Relaxed structures: RbKCaH4

Films of RbKCaH4 with (100) faces were cut to different thicknesses. Each has the bulk's composition, and bare surfaces. The in-plane lattice was held at the bulk's, and all atoms relaxed.

RbKCaH4 (I4mm), relaxed in HSE06 (VASP):
{"group": "I4mm", "cell": {"a": 4.458, "c": 14.494}, "sites": [["Ca", "2a", 0, 0, 0.3496], ["H", "2a", 0, 0, 0.1925], ["H", "2a", 0, 0, 0.5101], ["H", "4b", 0, 0.5, 0.3472], ["K", "2a", 0, 0, 0.7033], ["Rb", "2a", 0, 0, 0.9999]]}

RbKCaH4 (I4mm), relaxed in PBEsol (VASP):
{"group": "I4mm", "cell": {"a": 4.403, "c": 14.3}, "sites": [["Ca", "2a", 0, 0, 0.3499], ["H", "2a", 0, 0, 0.192], ["H", "2a", 0, 0, 0.5107], ["H", "4b", 0, 0.5, 0.3471], ["K", "2a", 0, 0, 0.7034], ["Rb", "2a", 0, 0, 0.9994]]}

The (100) surface of RbKCaH4 (I4mm), 4.4 Å film, relaxed in HSE06 (VASP):
14
Lattice="4.4579 0 0 0 14.494 0 0 0 15.1974" pbc="T T F"
H 0 9.49 6.304
Rb 2.229 7.286 6.456
H 0 2.156 6.567
Ca 2.229 2.13 6.656
H 2.229 4.404 6.701
K 2.229 11.63 6.83
H 2.229 14.362 6.888
H 0 7.115 8.309
K 0 4.383 8.368
Ca 0 9.377 8.541
H 0 11.651 8.497
H 2.229 9.403 8.631
Rb 0 0.039 8.741
H 2.229 2.243 8.893

The (100) surface of RbKCaH4 (I4mm), 4.4 Å film, relaxed in PBEsol (VASP):
14
Lattice="4.4031 0 0 0 14.3001 0 0 0 15.1974" pbc="T T F"
H 0 9.37 6.368
Rb 2.202 7.207 6.49
H 0 2.125 6.568
Ca 2.202 2.1 6.609
H 2.202 4.355 6.699
K 2.202 11.453 6.847
H 2.202 14.161 6.888
H 0 7.011 8.309
K 0 4.303 8.35
H 0 11.505 8.498
Ca 0 9.25 8.588
H 2.202 9.275 8.629
Rb 0 0.057 8.707
H 2.202 2.219 8.829

The (100) surface of RbKCaH4 (I4mm), 4.4 Å film, relaxed in r2SCAN (VASP):
14
Lattice="4.4433 0 0 0 14.473 0 0 0 15.1974" pbc="T T F"
H 0 9.49 6.322
Rb 2.222 7.281 6.455
Ca 2.222 2.127 6.638
H 0 2.15 6.57
H 2.222 4.4 6.685
K 2.222 11.599 6.825
H 2.222 14.337 6.877
H 0 7.101 8.32
K 0 4.362 8.372
H 0 11.637 8.512
Ca 0 9.363 8.56
H 2.222 9.387 8.627
Rb 0 0.045 8.742
H 2.222 2.253 8.875

The (100) surface of RbKCaH4 (I4mm), 6.6 Å film, relaxed in HSE06 (VASP):
21
Lattice="4.4579 0 0 0 14.494 0 0 0 17.3948" pbc="T T F"
H 0 9.493 6.397
H 0 2.187 6.464
Ca 2.229 2.153 6.512
Rb 2.229 7.217 6.569
H 2.229 14.34 6.624
H 2.229 4.43 6.716
K 2.229 11.64 6.685
Rb 0 0.066 8.697
H 2.229 2.132 8.697
K 0 4.228 8.697
H 0 7.141 8.697
Ca 0 9.442 8.697
H 2.229 9.486 8.697
H 0 11.711 8.697
H 2.229 4.43 10.678
K 2.229 11.64 10.71
Rb 2.229 7.217 10.826
H 2.229 14.34 10.771
H 0 2.187 10.93
Ca 2.229 2.153 10.882
H 0 9.493 10.997

The (100) surface of RbKCaH4 (I4mm), 6.6 Å film, relaxed in PBEsol (VASP):
21
Lattice="4.4031 0 0 0 14.3001 0 0 0 17.3948" pbc="T T F"
H 0 9.364 6.419
Ca 2.202 2.124 6.529
H 0 2.168 6.541
Rb 2.202 7.122 6.604
K 2.202 11.481 6.711
H 2.202 14.143 6.656
H 2.202 4.377 6.757
Rb 0 0.077 8.697
H 2.202 2.097 8.697
K 0 4.158 8.697
H 0 7.034 8.697
Ca 0 9.312 8.697
H 2.202 9.361 8.697
H 0 11.56 8.697
H 2.202 4.377 10.638
K 2.202 11.481 10.683
H 2.202 14.143 10.739
Rb 2.202 7.122 10.791
Ca 2.202 2.124 10.866
H 0 2.168 10.854
H 0 9.364 10.975

The (100) surface of RbKCaH4 (I4mm), 6.6 Å film, relaxed in r2SCAN (VASP):
21
Lattice="4.4433 0 0 0 14.473 0 0 0 17.3948" pbc="T T F"
H 0 9.483 6.399
H 0 2.188 6.484
Ca 2.222 2.15 6.514
Rb 2.222 7.209 6.57
H 2.222 14.318 6.625
H 2.222 4.424 6.724
K 2.222 11.617 6.693
Rb 0 0.07 8.697
H 2.222 2.13 8.697
K 0 4.213 8.697
H 0 7.126 8.697
Ca 0 9.426 8.697
H 2.222 9.475 8.697
H 0 11.693 8.697
H 2.222 4.424 10.67
K 2.222 11.617 10.702
Rb 2.222 7.209 10.824
H 2.222 14.318 10.769
H 0 2.188 10.911
Ca 2.222 2.15 10.881
H 0 9.483 10.996

The (100) surface of RbKCaH4 (I4mm), 8.8 Å film, relaxed in HSE06 (VASP):
28
Lattice="4.4579 0 0 0 14.494 0 0 0 19.5922" pbc="T T F"
H 0 9.494 6.32
Ca 2.229 2.143 6.538
H 0 2.192 6.487
Rb 2.229 7.263 6.508
H 2.229 4.414 6.743
K 2.229 11.623 6.72
H 2.229 14.36 6.69
H 0 7.112 8.529
K 0 4.295 8.55
Ca 0 9.431 8.619
H 2.229 9.458 8.624
H 0 11.707 8.589
Rb 0 0.017 8.685
H 2.229 2.16 8.738
Rb 2.229 7.264 10.907
H 0 9.407 10.854
H 0 2.211 10.968
Ca 2.229 2.184 10.974
H 2.229 4.46 11.004
K 2.229 11.542 11.042
H 2.229 14.359 11.063
H 0 11.661 12.85
K 0 4.376 12.872
H 0 7.113 12.902
Rb 0 0.016 13.085
Ca 0 9.39 13.054
H 2.229 9.439 13.105
H 2.229 2.247 13.272

The (100) surface of RbKCaH4 (I4mm), 8.8 Å film, relaxed in PBEsol (VASP):
28
Lattice="4.4031 0 0 0 14.3001 0 0 0 19.5922" pbc="T T F"
H 0 9.373 6.379
Ca 2.202 2.115 6.544
H 0 2.166 6.546
Rb 2.202 7.168 6.568
H 2.202 14.16 6.739
H 2.202 4.363 6.785
K 2.202 11.461 6.771
K 0 4.224 8.577
H 0 7.01 8.551
H 0 11.555 8.622
Rb 0 0.029 8.695
H 2.202 2.129 8.722
Ca 0 9.3 8.657
H 2.202 9.337 8.667
Ca 2.202 2.15 10.935
H 0 2.187 10.925
Rb 2.202 7.179 10.897
H 0 9.279 10.87
H 2.202 4.405 10.971
K 2.202 11.374 11.016
H 2.202 14.16 11.041
K 0 4.311 12.821
H 0 11.513 12.807
H 0 7.01 12.853
Rb 0 0.018 13.024
Ca 0 9.266 13.048
H 2.202 9.316 13.046
H 2.202 2.223 13.213

The (100) surface of RbKCaH4 (I4mm), 8.8 Å film, relaxed in r2SCAN (VASP):
28
Lattice="4.4433 0 0 0 14.473 0 0 0 19.5922" pbc="T T F"
H 0 9.496 6.333
Ca 2.222 2.141 6.537
H 0 2.188 6.505
Rb 2.222 7.249 6.518
H 2.222 4.41 6.749
K 2.222 11.602 6.734
H 2.222 14.335 6.697
H 0 7.1 8.542
K 0 4.272 8.579
Ca 0 9.416 8.629
H 2.222 9.45 8.642
H 0 11.689 8.622
Rb 0 0.026 8.698
H 2.222 2.157 8.733
H 0 2.214 10.95
Rb 2.222 7.263 10.894
H 0 9.393 10.859
Ca 2.222 2.179 10.963
H 2.222 4.452 10.97
K 2.222 11.509 11.013
H 2.222 14.337 11.05
H 0 11.646 12.844
K 0 4.366 12.858
H 0 7.098 12.896
Rb 0 0.013 13.075
Ca 0 9.377 13.056
H 2.222 9.425 13.087
H 2.222 2.259 13.26

The (100) surface of RbKCaH4 (I4mm), 11.0 Å film, relaxed in HSE06 (VASP):
35
Lattice="4.4579 0 0 0 14.494 0 0 0 21.7896" pbc="T T F"
H 0 9.507 6.348
H 0 2.196 6.42
Ca 2.229 2.155 6.483
Rb 2.229 7.238 6.53
H 2.229 14.354 6.632
H 2.229 4.429 6.711
K 2.229 11.633 6.711
K 0 4.261 8.596
H 0 7.121 8.583
Ca 0 9.427 8.642
Rb 0 0.044 8.651
H 2.229 2.166 8.67
H 2.229 9.473 8.668
H 0 11.701 8.662
H 0 2.203 10.895
Ca 2.229 2.178 10.895
H 2.229 4.459 10.895
Rb 2.229 7.217 10.895
H 0 9.423 10.895
K 2.229 11.576 10.895
H 2.229 14.33 10.895
Rb 0 0.044 13.139
H 2.229 2.166 13.12
Ca 0 9.427 13.148
H 2.229 9.473 13.122
H 0 11.701 13.128
K 0 4.261 13.193
H 0 7.121 13.207
H 2.229 4.429 15.079
K 2.229 11.633 15.079
H 2.229 14.354 15.157
Ca 2.229 2.155 15.306
Rb 2.229 7.238 15.26
H 0 2.196 15.369
H 0 9.507 15.442

The (100) surface of RbKCaH4 (I4mm), 11.0 Å film, relaxed in PBEsol (VASP):
35
Lattice="4.4031 0 0 0 14.3001 0 0 0 21.7896" pbc="T T F"
H 0 9.374 6.399
Ca 2.202 2.127 6.519
H 0 2.172 6.515
Rb 2.202 7.144 6.588
H 2.202 14.157 6.699
H 2.202 4.376 6.767
K 2.202 11.476 6.766
K 0 4.194 8.631
H 0 7.014 8.612
Rb 0 0.055 8.683
H 2.202 2.14 8.686
Ca 0 9.295 8.669
H 2.202 9.348 8.697
H 0 11.55 8.682
Ca 2.202 2.145 10.895
H 0 2.178 10.895
H 2.202 4.404 10.895
Rb 2.202 7.124 10.895
H 0 9.301 10.895
K 2.202 11.418 10.895
H 2.202 14.133 10.895
Rb 0 0.055 13.107
H 2.202 2.14 13.103
Ca 0 9.295 13.121
H 2.202 9.348 13.093
H 0 11.55 13.108
K 0 4.194 13.158
H 0 7.014 13.177
H 2.202 4.376 15.022
K 2.202 11.476 15.024
H 2.202 14.157 15.091
Rb 2.202 7.144 15.202
Ca 2.202 2.127 15.271
H 0 2.172 15.275
H 0 9.374 15.391

The (100) surface of RbKCaH4 (I4mm), 11.0 Å film, relaxed in r2SCAN (VASP):
35
Lattice="4.4433 0 0 0 14.473 0 0 0 21.7896" pbc="T T F"
H 0 2.196 6.448
H 0 9.499 6.357
Ca 2.222 2.155 6.488
Rb 2.222 7.231 6.536
H 2.222 14.333 6.642
H 2.222 4.425 6.721
K 2.222 11.612 6.722
K 0 4.245 8.616
H 0 7.107 8.597
Ca 0 9.411 8.648
Rb 0 0.049 8.661
H 2.222 2.166 8.673
H 2.222 9.46 8.674
H 0 11.683 8.674
H 0 2.204 10.895
Ca 2.222 2.171 10.895
H 2.222 4.449 10.895
Rb 2.222 7.213 10.895
H 0 9.413 10.895
K 2.222 11.546 10.895
H 2.222 14.307 10.895
Rb 0 0.049 13.129
H 2.222 2.166 13.117
Ca 0 9.411 13.142
H 2.222 9.46 13.116
H 0 11.683 13.116
K 0 4.245 13.173
H 0 7.107 13.193
H 2.222 4.425 15.068
K 2.222 11.612 15.068
H 2.222 14.333 15.148
H 0 2.196 15.342
Ca 2.222 2.155 15.301
Rb 2.222 7.231 15.254
H 0 9.499 15.433
